Relaxed structures: YTh3

In YTh3, one Th atom in 24 was replaced by Sr, La or Hf. All runs used one cell of 32 atoms, in which the atoms and the lattice relaxed.

YTh3 (Pm-3m), relaxed in r2SCAN+D3(BJ):
{"group": "Pm-3m", "cell": {"a": 5.024}, "sites": [["Th", "3c", 0, 0.5, 0.5], ["Y", "1a", 0, 0, 0]]}

Sr substituting for Th in YTh3 (Pm-3m), 1 in 24, relaxed in r2SCAN:
{"group": "P4/mmm", "cell": {"a": 10.129, "c": 10.231}, "sites": [["Sr", "1a", 0, 0, 0], ["Th", "1b", 0, 0, 0.5], ["Th", "1c", 0.5, 0.5, 0], ["Th", "1d", 0.5, 0.5, 0.5], ["Th", "2e", 0, 0.5, 0.5], ["Th", "2f", 0, 0.5, 0], ["Th", "8s", 0, 0.2551, 0.256], ["Th", "8t", 0.2508, 0.5, 0.25], ["Y", "4j", 0.2563, 0.2563, 0], ["Y", "4k", 0.2524, 0.2524, 0.5]]}

Sr substituting for Th in YTh3 (Pm-3m), 1 in 24, relaxed in PBEsol:
{"group": "P4/mmm", "cell": {"a": 9.926, "c": 10.04}, "sites": [["Sr", "1a", 0, 0, 0], ["Th", "1b", 0, 0, 0.5], ["Th", "1c", 0.5, 0.5, 0], ["Th", "1d", 0.5, 0.5, 0.5], ["Th", "2e", 0, 0.5, 0.5], ["Th", "2f", 0, 0.5, 0], ["Th", "8s", 0, 0.2544, 0.2553], ["Th", "8t", 0.2511, 0.5, 0.2503], ["Y", "4j", 0.2556, 0.2556, 0], ["Y", "4k", 0.2519, 0.2519, 0.5]]}

Sr substituting for Th in YTh3 (Pm-3m), 1 in 24, relaxed in r2SCAN+D3(BJ):
{"group": "P4/mmm", "cell": {"a": 10.05, "c": 10.155}, "sites": [["Sr", "1a", 0, 0, 0], ["Th", "1b", 0, 0, 0.5], ["Th", "1c", 0.5, 0.5, 0], ["Th", "1d", 0.5, 0.5, 0.5], ["Th", "2e", 0, 0.5, 0.5], ["Th", "2f", 0, 0.5, 0], ["Th", "8s", 0, 0.2546, 0.2555], ["Th", "8t", 0.2508, 0.5, 0.25], ["Y", "4j", 0.2563, 0.2563, 0], ["Y", "4k", 0.252, 0.252, 0.5]]}

La substituting for Th in YTh3 (Pm-3m), 1 in 24, relaxed in r2SCAN:
{"group": "P4/mmm", "cell": {"a": 10.129, "c": 10.15}, "sites": [["La", "1a", 0, 0, 0], ["Th", "1b", 0, 0, 0.5], ["Th", "1c", 0.5, 0.5, 0], ["Th", "1d", 0.5, 0.5, 0.5], ["Th", "2e", 0, 0.5, 0.5], ["Th", "2f", 0, 0.5, 0], ["Th", "8s", 0, 0.2522, 0.2522], ["Th", "8t", 0.2504, 0.5, 0.2502], ["Y", "4j", 0.2527, 0.2527, 0], ["Y", "4k", 0.2508, 0.2508, 0.5]]}

La substituting for Th in YTh3 (Pm-3m), 1 in 24, relaxed in PBEsol:
{"group": "P4/mmm", "cell": {"a": 9.931, "c": 9.951}, "sites": [["La", "1a", 0, 0, 0], ["Th", "1b", 0, 0, 0.5], ["Th", "1c", 0.5, 0.5, 0], ["Th", "1d", 0.5, 0.5, 0.5], ["Th", "2e", 0, 0.5, 0.5], ["Th", "2f", 0, 0.5, 0], ["Th", "8s", 0, 0.2521, 0.252], ["Th", "8t", 0.2506, 0.5, 0.2503], ["Y", "4j", 0.2523, 0.2523, 0], ["Y", "4k", 0.2505, 0.2505, 0.5]]}

La substituting for Th in YTh3 (Pm-3m), 1 in 24, relaxed in r2SCAN+D3(BJ):
{"group": "P4/mmm", "cell": {"a": 10.049, "c": 10.073}, "sites": [["La", "1a", 0, 0, 0], ["Th", "1b", 0, 0, 0.5], ["Th", "1c", 0.5, 0.5, 0], ["Th", "1d", 0.5, 0.5, 0.5], ["Th", "2e", 0, 0.5, 0.5], ["Th", "2f", 0, 0.5, 0], ["Th", "8s", 0, 0.2521, 0.252], ["Th", "8t", 0.2504, 0.5, 0.2501], ["Y", "4j", 0.2527, 0.2527, 0], ["Y", "4k", 0.2506, 0.2506, 0.5]]}

Hf substituting for Th in YTh3 (Pm-3m), 1 in 24, relaxed in r2SCAN:
{"group": "P4/mmm", "cell": {"a": 10.08, "c": 10.083}, "sites": [["Hf", "1a", 0, 0, 0], ["Th", "1b", 0, 0, 0.5], ["Th", "1c", 0.5, 0.5, 0], ["Th", "1d", 0.5, 0.5, 0.5], ["Th", "2e", 0, 0.5, 0.5], ["Th", "2f", 0, 0.5, 0], ["Th", "8s", 0, 0.2453, 0.2478], ["Th", "8t", 0.2499, 0.5, 0.2489], ["Y", "4j", 0.2462, 0.2462, 0], ["Y", "4k", 0.2515, 0.2515, 0.5]]}

Hf substituting for Th in YTh3 (Pm-3m), 1 in 24, relaxed in PBEsol:
{"group": "P4/mmm", "cell": {"a": 9.893, "c": 9.879}, "sites": [["Hf", "1a", 0, 0, 0], ["Th", "1b", 0, 0, 0.5], ["Th", "1c", 0.5, 0.5, 0], ["Th", "1d", 0.5, 0.5, 0.5], ["Th", "2e", 0, 0.5, 0.5], ["Th", "2f", 0, 0.5, 0], ["Th", "8s", 0, 0.2459, 0.2479], ["Th", "8t", 0.2493, 0.5, 0.2493], ["Y", "4j", 0.2465, 0.2465, 0], ["Y", "4k", 0.2513, 0.2513, 0.5]]}

Hf substituting for Th in YTh3 (Pm-3m), 1 in 24, relaxed in r2SCAN+D3(BJ):
{"group": "P4/mmm", "cell": {"a": 10.001, "c": 10.015}, "sites": [["Hf", "1a", 0, 0, 0], ["Th", "1b", 0, 0, 0.5], ["Th", "1c", 0.5, 0.5, 0], ["Th", "1d", 0.5, 0.5, 0.5], ["Th", "2e", 0, 0.5, 0.5], ["Th", "2f", 0, 0.5, 0], ["Th", "8s", 0, 0.2455, 0.2477], ["Th", "8t", 0.2498, 0.5, 0.2491], ["Y", "4j", 0.2464, 0.2464, 0], ["Y", "4k", 0.2515, 0.2515, 0.5]]}
